Crystal record: NaPSe3 (P-1)

The starting structure is a calculated one from the Alexandria database (agm005752656).

PBEsol: plane-wave DFT (VASP), gave the structure
HSE06: hybrid DFT (VASP), at the PBEsol geometry
r2SCAN: meta-GGA DFT (VASP), at the PBEsol geometry
r2SCAN-L: meta-GGA DFT (VASP), at the PBEsol geometry

Computing times, on virtual CPUs of a shared Intel Xeon server
Method | k-points | One run
PBEsol (VASP) | 4×5×4 | 2.5 min on 1 CPU
r2SCAN (VASP) | 4×5×4 | 8.1 min on 1 CPU
r2SCAN-L (VASP) | 4×5×4 | 5.4 min on 1 CPU
HSE06 (VASP) | 2×3×2 | 4.6 min on 2 CPUs
HSEsol (VASP) | 2×3×2 | 5.2 min on 2 CPUs
One run is the wall time to compute the 10-atom cell from scratch, at fixed geometry with those k-points, plus any analysis of its bands, orbitals and charges, which differs between methods.

The formation energy's elemental references include orthorhombic P. r2SCAN-L is an orbital-free form of r2SCAN, which takes the density's Laplacian in place of the kinetic energy density. r2SCAN-L typically makes a semiconductor's gap 0.8 eV too narrow.

Band gap (eV): PBEsol gives 1.04, HSE06 gives 1.87, r2SCAN gives 1.34, r2SCAN-L gives 1.21
Formation energy (eV/atom): PBEsol gives −0.411
Volume per atom (Å³): PBEsol gives 25.17
Mean static permittivity: PBEsol gives 11.9
Bulk modulus (GPa): PBEsol gives 17
Harmonic-mean electron mass (m_e): PBEsol gives 0.633, r2SCAN gives 0.685, r2SCAN-L gives 0.724

In PBEsol the gap is indirect; the valence edge is mainly Se p; the conduction edge is mainly Se p and P p. The machine-learned potential SevenNet-l3i5+D3(BJ) has no result, as it relaxes the parent to another structure.

At 0 K, PBEsol finds no imaginary vibration at the zone centre.

The crystal is triclinic (P-1). Its primitive cell in POSCAR format:
NaPSe3
1.0
6.6272 -0.0056 -0.09
2.8286 6.0851 0.0842
0.2706 3.4764 6.3063
Na P Se
2 2 6
Direct
0.213 0.2568 0.2494
0.787 0.7432 0.7506
0.1694 0.0518 0.8503
0.8306 0.9482 0.1497
0.2236 0.7859 0.2162
0.7764 0.2141 0.7838
0.2524 0.3584 0.7934
0.7476 0.6416 0.2066
0.3128 0.8398 0.6878
0.6872 0.1602 0.3122

Na has 5 Se at 2.93 to 3.25 Å; P has 4 Se at 2.16 to 2.32 Å.